Relaxed structures: HfZrSn2S8

In HfZrSn2S8, one S atom in 32 (next to 1 Hf, 1 Sn and 1 Zr) was replaced by Cl, As or Br. All runs used one cell of 48 atoms, in which the atoms and the lattice relaxed.

HfZrSn2S8 (C2/m), relaxed in HSE06:
{"group": "C2/m", "cell": {"a": 12.843, "b": 7.338, "c": 7.347, "beta": 124.65}, "sites": [["Hf", "2b", 0, 0.5, 0], ["S", "4i", 0.2456, 0.5, 0.2365], ["S", "4i", 0.2473, 0.5, 0.7567], ["S", "8j", 0.0026, 0.2585, 0.754], ["Sn", "4e", 0.25, 0.25, 0], ["Zr", "2d", 0, 0.5, 0.5]]}

Cl substituting for S (next to 1 Hf, 1 Sn and 1 Zr) in HfZrSn2S8 (C2/m), 1 in 32, relaxed in r2SCAN:
48
Lattice="4.2453 7.3522 -6.001 4.2033 -7.3554 -6.0345 -12.8926 -0.0368 -0.1554" pbc="T T T"
S -2.165 -0.069 -10.659
Cl 1.036 -1.752 -10.562
S 4.144 0.002 -10.64
S 0.932 1.751 -10.638
Zr -6.556 -3.713 -9.18
Zr 6.356 3.59 -9.058
Zr -0.156 0.09 -9.011
S -7.607 -1.929 -7.658
S -7.582 -5.506 -7.646
S -4.454 -3.696 -7.643
S -1.119 -1.782 -7.581
S -4.339 -0.017 -7.556
S 1.992 0.004 -7.552
S -7.558 1.832 -7.618
S -4.467 3.7 -7.607
S 2.096 -3.685 -7.5
S -1.178 1.784 -7.538
S 2.091 3.649 -7.473
S -1.134 5.558 -7.51
Sn -5.694 5.515 -6.315
Hf -8.667 -3.715 -6.19
Sn -5.476 -1.855 -6.157
Hf -2.177 -7.294 -6.15
Sn -5.451 -5.523 -6.146
Sn 1.003 -5.526 -6.081
Sn 1.021 -1.848 -6.05
Hf -2.234 -0.057 -6.064
Sn -5.414 1.818 -6.107
Sn 1.025 1.824 -6.016
Hf 4.207 3.618 -6.009
Sn 1.038 5.506 -6.024
S -6.55 -3.702 -4.711
S -6.524 3.701 -4.729
S 3.154 -5.493 -4.579
S 0.003 -3.703 -4.58
S -3.301 -1.833 -4.628
S -6.433 -0.021 -4.625
S -0.094 -0.012 -4.622
S -3.289 1.747 -4.607
S 3.143 -1.922 -4.539
S 3.159 1.869 -4.522
S 0.028 3.667 -4.536
S 3.181 5.439 -4.545
Zr -4.325 -0.073 -3.099
S 0.935 -1.912 -1.583
S -5.368 1.77 -1.576
S -8.557 -0.063 -1.501
S -2.233 -0.011 -1.543

Cl substituting for S (next to 1 Hf, 1 Sn and 1 Zr) in HfZrSn2S8 (C2/m), 1 in 32, relaxed in PBEsol:
48
Lattice="4.1832 7.2987 -5.9086 4.1447 -7.3021 -5.9397 -12.7467 -0.0338 -0.1799" pbc="T T T"
S -2.193 -0.053 -10.491
S 0.93 1.758 -10.46
Cl 0.972 -1.747 -10.422
S 4.06 0.004 -10.445
Zr -0.183 0.092 -8.885
Zr 6.272 3.545 -8.913
S -7.523 -5.483 -7.567
S -4.391 -3.656 -7.568
S -1.129 -1.784 -7.488
S -4.29 -0.007 -7.488
S 1.978 0.008 -7.472
S -7.492 1.795 -7.532
S -4.403 3.683 -7.53
S 2.067 -3.651 -7.424
S 5.176 -1.868 -7.415
S -1.218 1.786 -7.443
S 2.065 3.631 -7.397
S -1.155 5.497 -7.408
Sn -5.651 5.488 -6.246
Hf -2.168 -7.241 -6.065
Sn -5.39 -5.47 -6.064
Sn -5.448 -1.826 -6.096
Sn 0.957 -5.476 -6.002
Sn 1.015 -1.824 -5.95
Hf -2.218 -0.073 -5.974
Sn -5.342 1.817 -6.016
Hf 4.162 -3.661 -5.944
Sn 0.989 1.82 -5.943
Hf 4.154 3.58 -5.918
Sn 1.032 5.476 -5.924
S -6.497 -3.663 -4.629
S -9.615 -1.937 -4.619
S -3.261 -1.851 -4.561
S -6.469 3.685 -4.643
S -9.573 5.374 -4.631
S 3.121 -5.477 -4.505
S -0.029 -3.666 -4.488
S -6.394 -0.011 -4.548
S -0.108 -0.004 -4.52
S -3.229 1.733 -4.515
S 3.124 1.833 -4.443
S -0.005 3.648 -4.448
Zr -4.283 -0.103 -3.061
Zr -10.64 3.607 -3.127
S 0.892 -1.899 -1.589
S -5.336 1.765 -1.598
S -8.452 -0.048 -1.533
S -2.185 -0.001 -1.547

Cl substituting for S (next to 1 Hf, 1 Sn and 1 Zr) in HfZrSn2S8 (C2/m), 1 in 32, relaxed in HSE06:
48
Lattice="4.2497 7.3389 -5.9981 4.21 -7.3412 -6.0289 -12.9207 -0.0346 -0.1631" pbc="T T T"
S -2.154 -0.07 -10.664
S 4.161 0.009 -10.649
S 0.916 1.748 -10.637
Cl 1.052 -1.731 -10.54
Zr -6.578 -3.699 -9.178
Zr 6.361 3.578 -9.056
Zr -0.152 0.09 -9.005
S -7.62 -1.924 -7.658
S -7.591 -5.489 -7.645
S -4.484 -3.685 -7.636
S -1.114 -1.773 -7.58
S -7.57 1.834 -7.619
S -4.503 3.697 -7.606
S 2.091 -3.678 -7.484
S -4.363 -0.018 -7.546
S 1.979 0.01 -7.533
S -1.176 1.777 -7.54
S 2.081 3.637 -7.457
S -1.131 5.554 -7.512
Sn -5.731 5.508 -6.333
Hf -8.688 -3.705 -6.19
Sn -5.488 -1.85 -6.155
Hf -2.181 -7.281 -6.145
Sn -5.465 -5.513 -6.146
Sn 1.005 -5.514 -6.084
Hf -2.244 -0.054 -6.069
Sn -5.429 1.818 -6.109
Sn 1.019 -1.844 -6.044
Sn 1.023 1.821 -6.007
Hf 4.209 3.606 -6.002
Sn 1.036 5.496 -6.026
S -6.557 -3.69 -4.724
S -6.54 3.701 -4.746
S 3.15 -5.481 -4.578
S 0.015 -3.7 -4.587
S -3.321 -1.824 -4.63
S -6.434 -0.022 -4.636
S -0.093 -0.01 -4.631
S -3.31 1.744 -4.611
S 3.135 -1.924 -4.531
S 3.15 1.867 -4.514
S 0.039 3.662 -4.541
S 3.174 5.425 -4.543
Zr -4.338 -0.068 -3.102
S 0.933 -1.913 -1.589
S -5.372 1.764 -1.581
S -8.582 -0.067 -1.492
S -2.253 -0.011 -1.541

As substituting for S (next to 1 Hf, 1 Sn and 1 Zr) in HfZrSn2S8 (C2/m), 1 in 32, spin-polarized, relaxed in r2SCAN:
48
Lattice="4.3019 7.3169 -6.056 4.2339 -7.3086 -6.0931 -12.9169 -0.0592 -0.0804" pbc="T T T"
S -2.182 -0.148 -10.788
S 4.222 0.03 -10.799
S 0.937 1.61 -10.727
As 1.366 -1.777 -10.404
Zr -6.488 -3.675 -9.211
Zr -0.293 0.077 -9.047
S 5.302 -5.412 -7.615
S -4.426 -3.746 -7.614
S 2.122 -3.663 -7.562
S -7.549 -1.931 -7.641
S -1.194 -1.776 -7.584
S -4.343 -0.07 -7.557
S 1.946 0.027 -7.587
S 5.313 1.923 -7.617
S -4.439 3.58 -7.622
S -1.154 1.796 -7.511
S 2.071 3.62 -7.504
Sn -5.514 -5.609 -6.209
Hf -8.66 -3.695 -6.159
Sn -5.525 1.734 -6.211
Sn 1.156 -5.51 -6.067
Sn -5.417 -1.906 -6.13
Sn 1.012 -1.839 -6.135
Hf 4.283 3.751 -6.147
Sn 1.031 5.47 -6.095
Hf -2.213 -0.003 -6.036
Sn 1.111 1.802 -5.988
Sn -4.982 5.314 -5.832
S -6.503 -3.75 -4.724
S 0.031 -3.692 -4.685
S -6.425 -0.073 -4.66
S -9.67 1.861 -4.652
S -6.512 3.58 -4.736
S -9.708 -5.442 -4.64
S -3.27 -1.798 -4.604
S 3.165 -1.847 -4.639
S -0.05 -0.037 -4.637
S -3.306 1.785 -4.641
S 0.051 3.655 -4.571
S 3.182 5.458 -4.594
Zr -4.298 0.024 -3.1
Zr 2.061 -3.506 -3.021
S 0.916 -1.882 -1.6
S -5.391 -1.775 -1.598
S -5.331 1.793 -1.582
S -8.64 -0.152 -1.485
S -2.216 -0.036 -1.525
Hf -6.411 0.065 -0.221

As substituting for S (next to 1 Hf, 1 Sn and 1 Zr) in HfZrSn2S8 (C2/m), 1 in 32, spin-polarized, relaxed in PBEsol:
48
Lattice="4.2272 7.2565 -5.953 4.165 -7.2381 -5.9739 -12.7593 -0.0541 -0.1209" pbc="T T T"
S -2.211 -0.193 -10.609
S 4.087 0.018 -10.567
S 0.86 1.656 -10.553
As 1.465 -1.777 -10.115
Zr -6.431 -3.595 -9.092
Zr -0.327 0.122 -8.911
S -1.123 -5.417 -7.534
S -4.375 -3.732 -7.536
S 2.069 -3.663 -7.481
S -7.468 -1.866 -7.548
S -1.259 -1.76 -7.505
S -4.293 -0.084 -7.479
S 1.9 0.001 -7.535
S 5.179 1.939 -7.541
S -4.371 3.541 -7.53
S -1.17 1.82 -7.395
S 2.046 3.573 -7.42
Sn -5.528 -5.585 -6.16
Sn -5.536 1.7 -6.169
Sn 0.92 -1.853 -6.073
Hf 4.181 -3.564 -5.999
Sn -5.323 -1.912 -6.017
Hf 4.221 3.772 -6.042
Sn 0.936 5.396 -6.036
Sn 1.181 -5.487 -5.901
Hf -2.209 0.032 -5.933
Sn 1.132 1.766 -5.871
Sn -4.844 5.235 -5.682
S -6.463 3.543 -4.652
S -6.471 -3.728 -4.645
S 0.015 -3.681 -4.556
S 3.102 -1.774 -4.594
S -6.392 -0.091 -4.579
S -3.29 1.817 -4.573
S -9.494 1.861 -4.588
S -9.525 -5.368 -4.54
S -3.203 -1.775 -4.489
S -0.073 -0.05 -4.535
S 0 3.597 -4.477
S 3.101 5.459 -4.526
Zr -10.681 -3.46 -3.081
Zr -4.279 0.077 -3.058
S -5.396 -1.755 -1.613
S 0.908 -1.794 -1.573
S 0.988 1.876 -1.56
S -8.528 -0.202 -1.499
S -2.187 -0.055 -1.532
Hf -6.347 0.108 -0.216

As substituting for S (next to 1 Hf, 1 Sn and 1 Zr) in HfZrSn2S8 (C2/m), 1 in 32, spin-polarized, relaxed in HSE06:
48
Lattice="4.3162 7.3051 -6.055 4.2403 -7.2966 -6.0973 -12.9402 -0.066 -0.0748" pbc="T T T"
S -2.169 -0.157 -10.795
S 4.244 0.032 -10.822
S 0.933 1.573 -10.726
As 1.374 -1.755 -10.399
Zr -6.5 -3.674 -9.207
Zr -0.305 0.075 -9.032
S -7.615 -5.464 -7.691
S -4.447 -3.748 -7.604
S 2.124 -3.655 -7.554
S -7.548 -1.937 -7.635
S -1.186 -1.774 -7.577
S 1.93 0.029 -7.577
S 5.336 1.919 -7.616
S -4.464 3.574 -7.609
S -4.355 -0.076 -7.541
S -1.152 1.79 -7.5
S 2.065 3.609 -7.487
Sn -5.52 -5.608 -6.206
Hf -8.673 -3.694 -6.154
Sn -5.533 1.727 -6.21
Hf 4.294 3.745 -6.15
Sn 1.171 -5.502 -6.071
Sn -5.421 -1.91 -6.127
Sn 1.019 -1.836 -6.134
Sn 1.04 5.461 -6.092
Hf -2.216 -0.004 -6.032
Sn 1.118 1.798 -5.976
Sn -4.972 5.304 -5.816
S -6.512 3.573 -4.75
S -6.503 -3.753 -4.734
S 0.046 -3.692 -4.703
S -6.417 -0.079 -4.666
S -9.735 -5.438 -4.638
S -3.282 -1.797 -4.601
S 3.16 -1.848 -4.639
S -0.04 -0.039 -4.645
S -3.319 1.778 -4.64
S -9.694 1.855 -4.646
S 0.069 3.651 -4.573
S 3.183 5.445 -4.594
Zr -4.3 0.025 -3.102
Zr 2.054 -3.503 -3.02
S 0.896 -1.89 -1.624
S -5.386 -1.774 -1.601
S -5.327 1.787 -1.593
S -8.664 -0.162 -1.47
S -2.231 -0.037 -1.519
Hf -6.412 0.063 -0.24

Br substituting for S (next to 1 Hf, 1 Sn and 1 Zr) in HfZrSn2S8 (C2/m), 1 in 32, relaxed in r2SCAN:
48
Lattice="4.2583 7.3588 -6.0154 4.2127 -7.3626 -6.0521 -12.9021 -0.0401 -0.1384" pbc="T T T"
S -2.16 -0.07 -10.679
S 4.156 0.005 -10.679
S 0.942 1.735 -10.663
Br 1.071 -1.906 -10.556
Zr -6.543 -3.71 -9.185
Zr 6.364 3.609 -9.08
Zr -0.177 0.122 -9.014
S -7.584 -5.505 -7.653
S -7.6 -1.933 -7.658
S -4.447 -3.705 -7.644
S -1.124 -1.77 -7.587
S -4.337 -0.025 -7.559
S 1.987 0.01 -7.567
S -7.568 1.838 -7.631
S -4.465 3.683 -7.622
S 2.108 -3.693 -7.507
S -1.178 1.8 -7.528
S 2.096 3.652 -7.485
Sn -5.654 5.502 -6.291
Hf -2.166 -7.27 -6.2
Sn -5.458 -5.538 -6.158
Hf -8.663 -3.715 -6.184
Sn -5.466 -1.862 -6.155
Sn 1.03 -5.535 -6.083
Sn 1.021 -1.849 -6.067
Hf -2.227 -0.051 -6.062
Sn -5.428 1.808 -6.123
Sn 1.049 1.822 -6.013
Hf 4.217 3.632 -6.03
Sn 1.041 5.51 -6.041
S -6.543 -3.711 -4.713
S -6.531 3.685 -4.729
S 3.168 -5.488 -4.583
S 0.007 -3.707 -4.597
S 3.145 -1.921 -4.556
S -3.292 -1.833 -4.629
S -6.427 -0.029 -4.629
S -0.084 -0.014 -4.627
S -3.293 1.748 -4.616
S 3.185 5.447 -4.56
S 3.178 1.879 -4.528
S 0.044 3.666 -4.544
Zr -4.309 -0.065 -3.105
S 0.958 -1.911 -1.571
S -5.353 1.787 -1.588
S -5.379 -1.781 -1.523
S -8.568 -0.066 -1.497
S -2.228 -0.012 -1.538

Br substituting for S (next to 1 Hf, 1 Sn and 1 Zr) in HfZrSn2S8 (C2/m), 1 in 32, relaxed in PBEsol:
48
Lattice="4.1973 7.3056 -5.9226 4.1531 -7.3091 -5.9581 -12.7565 -0.0389 -0.1631" pbc="T T T"
S -2.184 -0.065 -10.513
S 4.07 0.003 -10.485
S 0.934 1.745 -10.494
Br 1.028 -1.898 -10.406
Zr -6.489 -3.685 -9.07
Zr -0.198 0.13 -8.89
Zr 6.273 3.574 -8.937
S -7.536 -5.478 -7.58
S -4.388 -3.672 -7.569
S -7.513 1.803 -7.55
S -1.14 -1.767 -7.501
S -4.289 -0.021 -7.492
S 1.975 0.008 -7.488
S -4.404 3.658 -7.547
S 2.078 -3.665 -7.431
S 5.199 -1.865 -7.424
S -1.209 1.806 -7.431
S 2.069 3.628 -7.408
Sn -5.604 5.464 -6.218
Hf -2.157 -7.213 -6.118
Sn -5.408 -5.493 -6.083
Hf -8.58 -3.69 -6.115
Sn -5.426 -1.842 -6.086
Sn 0.997 -5.493 -5.995
Sn 1.004 -1.833 -5.978
Hf -2.211 -0.055 -5.977
Sn -5.371 1.798 -6.042
Sn 1.026 1.809 -5.932
Hf 4.16 3.601 -5.937
Sn 1.021 5.473 -5.948
S -9.615 -5.506 -4.663
S -6.489 -3.679 -4.63
S -3.245 -1.841 -4.558
S -6.387 -0.026 -4.551
S -9.606 1.81 -4.604
S -6.476 3.661 -4.642
S -0.029 -3.676 -4.509
S 3.123 -1.897 -4.462
S -0.097 -0.012 -4.528
S -3.238 1.744 -4.533
S 0.009 3.64 -4.459
S 3.167 5.419 -4.471
Zr -4.261 -0.077 -3.069
S 0.919 -1.892 -1.57
S -5.312 1.787 -1.604
S -5.342 -1.784 -1.522
S -8.464 -0.059 -1.528
S -2.178 -0.01 -1.54

Br substituting for S (next to 1 Hf, 1 Sn and 1 Zr) in HfZrSn2S8 (C2/m), 1 in 32, relaxed in HSE06:
48
Lattice="4.2632 7.3458 -6.0115 4.218 -7.3491 -6.0474 -12.9256 -0.0395 -0.1439" pbc="T T T"
S -2.149 -0.072 -10.684
S 4.173 0.009 -10.685
S 0.929 1.73 -10.658
Br 1.079 -1.89 -10.54
Zr -6.56 -3.7 -9.183
Zr 6.373 3.598 -9.077
Zr -0.174 0.118 -9.007
S -7.591 -5.49 -7.653
S -7.607 -1.931 -7.657
S -4.474 -3.696 -7.634
S -1.119 -1.763 -7.584
S -7.574 1.838 -7.631
S -4.495 3.681 -7.615
S 2.101 -3.684 -7.492
S -4.357 -0.026 -7.547
S 1.975 0.014 -7.549
S -1.176 1.791 -7.528
S 2.087 3.641 -7.468
Sn -5.686 5.495 -6.306
Hf -2.17 -7.261 -6.192
Sn -5.47 -5.529 -6.157
Hf -8.68 -3.707 -6.185
Sn -5.478 -1.858 -6.154
Sn 1.03 -5.524 -6.085
Sn 1.02 -1.845 -6.061
Hf -2.236 -0.05 -6.064
Sn -5.439 1.807 -6.122
Sn 1.048 1.819 -6.005
Hf 4.22 3.621 -6.024
Sn 1.041 5.501 -6.04
S -6.547 -3.702 -4.726
S -6.54 3.684 -4.744
S 3.164 -5.477 -4.583
S 0.02 -3.703 -4.604
S -3.31 -1.824 -4.627
S -6.427 -0.029 -4.638
S -0.08 -0.013 -4.636
S -3.311 1.743 -4.617
S 3.18 5.433 -4.558
S 3.139 -1.923 -4.55
S 3.171 1.878 -4.522
S 0.057 3.662 -4.55
Zr -4.323 -0.063 -3.106
S 0.956 -1.912 -1.579
S -5.356 1.779 -1.59
S -5.38 -1.775 -1.525
S -8.592 -0.068 -1.486
S -2.248 -0.012 -1.534
